Relaxed structures: NiPd2Sn4

Biaxial strain was applied to NiPd2Sn4 in the (010) plane. Positive strain is tensile. Indices refer to the conventional cell of the ordered crystal (Cm). The atoms and the rest of the lattice relaxed, so that the only stress is the imposed one.

NiPd2Sn4 (Cm), relaxed in PBEsol:
{"group": "Cm", "cell": {"a": 12.542, "b": 4.147, "c": 5.388, "beta": 104.84}, "sites": [["Ni", "2a", 0.2173, 0, 0.3273], ["Pd", "2a", 0.0003, 0, 0.006], ["Pd", "2a", 0.281, 0.5, 0.666], ["Sn", "2a", 0.0753, 0.5, 0.3221], ["Sn", "2a", 0.1739, 0, 0.8187], ["Sn", "2a", 0.3235, 0.5, 0.1909], ["Sn", "2a", 0.4287, 0, 0.6691]]}

NiPd2Sn4 (Cm), -1.5% biaxial strain in the (010) plane, relaxed in r2SCAN:
7
Lattice="-5.6515 -2.6077 -2.1188 -5.6499 -2.6074 2.1252 -0.9408 5.246 -0.0005" pbc="T T T"
Sn -9.47 -3.283 0.005
Sn -6.794 -1.319 0.004
Pd -9.457 -0.58 0.005
Pd -0.017 0.028 0
Ni -2.762 0.598 0.001
Sn -5.473 1.281 0.002
Sn -2.755 3.369 0.001

NiPd2Sn4 (Cm), -1.5% biaxial strain in the (010) plane, relaxed in PBEsol:
{"group": "Cm", "cell": {"a": 12.353, "b": 4.222, "c": 5.307, "beta": 104.85}, "sites": [["Ni", "2a", 0.2829, 0.5, 0.6701], ["Pd", "2a", 0.2187, 0, 0.3339], ["Pd", "2a", 0.499, 0.5, 0.9936], ["Sn", "2a", 0.0711, 0.5, 0.3281], ["Sn", "2a", 0.1771, 0, 0.8074], ["Sn", "2a", 0.3251, 0.5, 0.1855], ["Sn", "2a", 0.426, 0, 0.6815]]}

NiPd2Sn4 (Cm), -3% biaxial strain in the (010) plane, relaxed in r2SCAN:
7
Lattice="-5.5655 -2.568 -2.1545 -5.5639 -2.5677 2.1607 -0.9265 5.1661 -0.0004" pbc="T T T"
Sn -9.323 -3.222 0.005
Sn -6.672 -1.312 0.004
Pd -9.313 -0.569 0.004
Pd -0.024 0.027 0.001
Ni -2.721 0.599 0.001
Sn -5.393 1.274 0.002
Sn -2.722 3.295 0.001

NiPd2Sn4 (Cm), -3% biaxial strain in the (010) plane, relaxed in PBEsol:
{"group": "Cm", "cell": {"a": 12.165, "b": 4.295, "c": 5.226, "beta": 104.85}, "sites": [["Ni", "2a", 0.2828, 0.5, 0.6686], ["Pd", "2a", 0.2188, 0, 0.3334], ["Pd", "2a", 0.4984, 0.5, 0.9931], ["Sn", "2a", 0.0709, 0.5, 0.3253], ["Sn", "2a", 0.1775, 0, 0.8055], ["Sn", "2a", 0.3241, 0.5, 0.189], ["Sn", "2a", 0.4273, 0, 0.6852]]}

NiPd2Sn4 (Cm), -4.5% biaxial strain in the (010) plane, relaxed in r2SCAN:
7
Lattice="-5.4794 -2.5283 -2.1907 -5.4779 -2.528 2.1967 -0.9122 5.0862 -0.0004" pbc="T T T"
Sn -9.178 -3.161 0.005
Sn -6.549 -1.306 0.004
Pd -9.163 -0.554 0.004
Pd -0.03 0.027 0.001
Ni -2.686 0.592 0.001
Sn -5.315 1.268 0.002
Sn -2.687 3.224 0

NiPd2Sn4 (Cm), -4.5% biaxial strain in the (010) plane, relaxed in PBEsol:
7
Lattice="-5.4315 -2.5236 -2.1806 -5.43 -2.5232 2.1866 -0.8995 5.0664 -0.0004" pbc="T T T"
Sn -9.108 -3.153 0.005
Sn -6.484 -1.309 0.004
Pd -9.077 -0.557 0.004
Pd -0.03 0.027 0
Ni -2.665 0.583 0.001
Sn -5.272 1.267 0.002
Sn -2.647 3.201 0.001

NiPd2Sn4 (Cm), -4.5% biaxial strain in the (010) plane, other dimensions held, relaxed in r2SCAN:
{"group": "Cm", "cell": {"a": 12.068, "b": 4.169, "c": 5.167, "beta": 104.6}, "sites": [["Ni", "2a", 0.2165, 0, 0.3302], ["Pd", "2a", 0.0011, 0, 0.0065], ["Pd", "2a", 0.2818, 0.5, 0.6674], ["Sn", "2a", 0.0731, 0.5, 0.3183], ["Sn", "2a", 0.1753, 0, 0.8125], ["Sn", "2a", 0.3222, 0.5, 0.1938], ["Sn", "2a", 0.4299, 0, 0.6712]]}

NiPd2Sn4 (Cm), -4.5% biaxial strain in the (010) plane, other dimensions held, relaxed in PBEsol:
{"group": "Cm", "cell": {"a": 11.977, "b": 4.147, "c": 5.146, "beta": 104.85}, "sites": [["Ni", "2a", 0.2832, 0.5, 0.6698], ["Pd", "2a", 0.2183, 0, 0.3325], ["Pd", "2a", 0.4989, 0.5, 0.9933], ["Sn", "2a", 0.0696, 0.5, 0.3272], ["Sn", "2a", 0.177, 0, 0.8051], ["Sn", "2a", 0.3255, 0.5, 0.1895], ["Sn", "2a", 0.4275, 0, 0.6825]]}
